Relaxed structures: Cr2CGe

One point defect at a time was put into Cr2CGe: O interstitial; H interstitial. The perfect cell has 32 atoms. Its lattice was held, and the atoms relaxed.

Cr2CGe (P63/mmc), relaxed in PBEsol (VASP):
{"group": "P6_3/mmc", "cell": {"a": 2.9, "c": 11.888}, "sites": [["C", "2a", 0, 0, 0], ["Cr", "4f", "1/3", "2/3", 0.5857], ["Ge", "2c", "1/3", "2/3", 0.25]]}

A neutral O interstitial in Cr2CGe (P63/mmc), 32-atom cell, spin-polarized, relaxed in PBEsol (VASP):
{"group": "P3m1", "cell": {"a": 5.799, "c": 11.888}, "sites": [["C", "1a", 0, 0, 0.5313], ["C", "1a", 0, 0, 0.9962], ["C", "3d", 0.5006, 0.0011, 0.0041], ["C", "3d", 0.5018, 0.0035, 0.5113], ["Cr", "1b", "1/3", "2/3", 0.5957], ["Cr", "1b", "1/3", "2/3", 0.9195], ["Cr", "1c", "2/3", "1/3", 0.0903], ["Cr", "1c", "2/3", "1/3", 0.4203], ["Cr", "3d", 0.1542, 0.3084, 0.4318], ["Cr", "3d", 0.1605, 0.3211, 0.0856], ["Cr", "3d", 0.3388, 0.1694, 0.9172], ["Cr", "3d", 0.3432, 0.1716, 0.6004], ["Ge", "1b", "1/3", "2/3", 0.2135], ["Ge", "1c", "2/3", "1/3", 0.7594], ["Ge", "3d", 0.1688, 0.3376, 0.7586], ["Ge", "3d", 0.3239, 0.162, 0.2577], ["O", "1b", "1/3", "2/3", 0.3592]]}

A neutral H interstitial in Cr2CGe (P63/mmc), 32-atom cell, relaxed in PBEsol (VASP):
{"group": "P3m1", "cell": {"a": 5.799, "c": 11.888}, "sites": [["C", "1b", "1/3", "2/3", 0.4898], ["C", "1b", "1/3", "2/3", 0.9991], ["C", "3d", 0.332, 0.166, 0.0016], ["C", "3d", 0.333, 0.1665, 0.501], ["Cr", "1a", 0, 0, 0.0865], ["Cr", "1a", 0, 0, 0.4159], ["Cr", "1c", "2/3", "1/3", 0.5857], ["Cr", "1c", "2/3", "1/3", 0.9202], ["Cr", "3d", 0.0034, 0.5017, 0.0866], ["Cr", "3d", 0.166, 0.332, 0.914], ["Cr", "3d", 0.1705, 0.3411, 0.5849], ["Cr", "3d", 0.5028, 0.0057, 0.4129], ["Ge", "1a", 0, 0, 0.75], ["Ge", "1c", "2/3", "1/3", 0.2493], ["Ge", "3d", 0.1658, 0.3315, 0.25], ["Ge", "3d", 0.5077, 0.0155, 0.7536], ["H", "1b", "1/3", "2/3", 0.6577]]}
